Relaxed structures: Pb8S3SeTe4

One point defect at a time was put into Pb8S3SeTe4: Se-on-S antisite; Te vacancy (site 1 of 2); Te vacancy (site 2 of 2). The perfect cell has 32 atoms. Its lattice was held, and the atoms relaxed.

A neutral Se-on-S antisite in Pb8S3SeTe4 (R-3m), 32-atom cell, relaxed in r2SCAN:
{"group": "C2/m", "cell": {"a": 15.38, "b": 8.88, "c": 15.357, "beta": 109.5}, "sites": [["Pb", "4i", 0.1288, 0, 0.888], ["Pb", "4i", 0.1308, 0, 0.386], ["Pb", "4i", 0.1311, 0.5, 0.8865], ["Pb", "4i", 0.1311, 0.5, 0.3854], ["Pb", "8j", 0.1217, 0.2456, 0.1128], ["Pb", "8j", 0.1246, 0.249, 0.6158], ["S", "2a", 0, 0, 0], ["S", "4e", 0.25, 0.25, 0], ["S", "4f", 0.25, 0.25, 0.5], ["Se", "2b", 0, 0.5, 0], ["Se", "2c", 0, 0, 0.5], ["Se", "2d", 0, 0.5, 0.5], ["Te", "4i", 0.2487, 0.5, 0.2463], ["Te", "4i", 0.2498, 0, 0.2498], ["Te", "8j", 0.0001, 0.2499, 0.7503]]}

A neutral Se-on-S antisite in Pb8S3SeTe4 (R-3m), 32-atom cell, relaxed in PBEsol:
{"group": "C2/m", "cell": {"a": 15.18, "b": 8.764, "c": 15.145, "beta": 109.52}, "sites": [["Pb", "4i", 0.1289, 0, 0.8886], ["Pb", "4i", 0.1311, 0, 0.3864], ["Pb", "4i", 0.1314, 0.5, 0.8869], ["Pb", "4i", 0.1315, 0.5, 0.3858], ["Pb", "8j", 0.1216, 0.2453, 0.1124], ["Pb", "8j", 0.1247, 0.2488, 0.6156], ["S", "2a", 0, 0, 0], ["S", "4e", 0.25, 0.25, 0], ["S", "4f", 0.25, 0.25, 0.5], ["Se", "2b", 0, 0.5, 0], ["Se", "2c", 0, 0, 0.5], ["Se", "2d", 0, 0.5, 0.5], ["Te", "4i", 0.2485, 0.5, 0.2459], ["Te", "4i", 0.2499, 0, 0.2498], ["Te", "8j", 0.0001, 0.2499, 0.7502]]}

A neutral Se-on-S antisite in Pb8S3SeTe4 (R-3m), 32-atom cell, relaxed in HSE06:
{"group": "C2/m", "cell": {"a": 15.34, "b": 8.857, "c": 15.343, "beta": 109.47}, "sites": [["Pb", "4i", 0.1287, 0, 0.8878], ["Pb", "4i", 0.1308, 0, 0.3859], ["Pb", "4i", 0.131, 0.5, 0.8863], ["Pb", "4i", 0.1311, 0.5, 0.3852], ["Pb", "8j", 0.1218, 0.2456, 0.113], ["Pb", "8j", 0.1247, 0.249, 0.616], ["S", "2a", 0, 0, 0], ["S", "4e", 0.25, 0.25, 0], ["S", "4f", 0.25, 0.25, 0.5], ["Se", "2b", 0, 0.5, 0], ["Se", "2c", 0, 0, 0.5], ["Se", "2d", 0, 0.5, 0.5], ["Te", "4i", 0.2487, 0.5, 0.2463], ["Te", "4i", 0.2499, 0, 0.2498], ["Te", "8j", 0.0001, 0.2499, 0.7503]]}

A neutral Te vacancy (site 1 of 2) in Pb8S3SeTe4 (R-3m), 32-atom cell, relaxed in r2SCAN:
{"group": "R-3m", "cell": {"a": 8.88, "c": 43.427}, "sites": [["Pb", "6c", 0, 0, 0.1209], ["Pb", "6c", 0, 0, 0.3789], ["Pb", "18h", 0.0016, 0.5008, 0.1205], ["Pb", "18h", 0.0209, 0.5105, 0.6232], ["S", "18h", 0.0024, 0.5012, 0.7495], ["Se", "6c", 0, 0, 0.253], ["Te", "3b", 0, 0, 0.5], ["Te", "9d", 0, 0.5, 0.5], ["Te", "9e", 0, 0.5, 0]]}

A neutral Te vacancy (site 1 of 2) in Pb8S3SeTe4 (R-3m), 32-atom cell, relaxed in PBEsol:
{"group": "R-3m", "cell": {"a": 8.764, "c": 42.825}, "sites": [["Pb", "6c", 0, 0, 0.1207], ["Pb", "6c", 0, 0, 0.3792], ["Pb", "18h", 0.0016, 0.5008, 0.1203], ["Pb", "18h", 0.0218, 0.5109, 0.6232], ["S", "18h", 0.002, 0.501, 0.7496], ["Se", "6c", 0, 0, 0.2534], ["Te", "3b", 0, 0, 0.5], ["Te", "9d", 0, 0.5, 0.5], ["Te", "9e", 0, 0.5, 0]]}

A neutral Te vacancy (site 1 of 2) in Pb8S3SeTe4 (R-3m), 32-atom cell, relaxed in HSE06:
{"group": "R-3m", "cell": {"a": 8.857, "c": 43.398}, "sites": [["Pb", "6c", 0, 0, 0.1209], ["Pb", "6c", 0, 0, 0.3788], ["Pb", "18h", 0.0016, 0.5008, 0.1206], ["Pb", "18h", 0.0202, 0.5101, 0.6231], ["S", "18h", 0.0026, 0.5013, 0.7495], ["Se", "6c", 0, 0, 0.2527], ["Te", "3b", 0, 0, 0.5], ["Te", "9d", 0, 0.5, 0.5], ["Te", "9e", 0, 0.5, 0]]}

A neutral Te vacancy (site 2 of 2) in Pb8S3SeTe4 (R-3m), 32-atom cell, spin-polarized, relaxed in r2SCAN:
{"group": "C2/m", "cell": {"a": 15.38, "b": 8.88, "c": 15.357, "beta": 109.5}, "sites": [["Pb", "4i", 0.1174, 0, 0.3664], ["Pb", "4i", 0.1192, 0.5, 0.3637], ["Pb", "4i", 0.1192, 0, 0.8642], ["Pb", "4i", 0.1209, 0.5, 0.8607], ["Pb", "8j", 0.1219, 0.243, 0.631], ["Pb", "8j", 0.1289, 0.2452, 0.1383], ["S", "4i", 0.2471, 0.5, 0.7418], ["S", "8j", 0.0001, 0.2494, 0.2507], ["Se", "4i", 0.2492, 0, 0.7493], ["Te", "2a", 0, 0, 0], ["Te", "2b", 0, 0.5, 0], ["Te", "2d", 0, 0.5, 0.5], ["Te", "4e", 0.25, 0.25, 0], ["Te", "4f", 0.25, 0.25, 0.5]]}

A neutral Te vacancy (site 2 of 2) in Pb8S3SeTe4 (R-3m), 32-atom cell, spin-polarized, relaxed in PBEsol:
{"group": "C2/m", "cell": {"a": 15.18, "b": 8.764, "c": 15.145, "beta": 109.52}, "sites": [["Pb", "4i", 0.1179, 0, 0.3649], ["Pb", "4i", 0.1187, 0.5, 0.3631], ["Pb", "4i", 0.1188, 0, 0.8635], ["Pb", "4i", 0.1205, 0.5, 0.8606], ["Pb", "8j", 0.1239, 0.2467, 0.6331], ["Pb", "8j", 0.1285, 0.2456, 0.1382], ["S", "4i", 0.246, 0.5, 0.7391], ["S", "8j", 0.0001, 0.25, 0.2501], ["Se", "4i", 0.2499, 0, 0.7499], ["Te", "2a", 0, 0, 0], ["Te", "2b", 0, 0.5, 0], ["Te", "2d", 0, 0.5, 0.5], ["Te", "4e", 0.25, 0.25, 0], ["Te", "4f", 0.25, 0.25, 0.5]]}
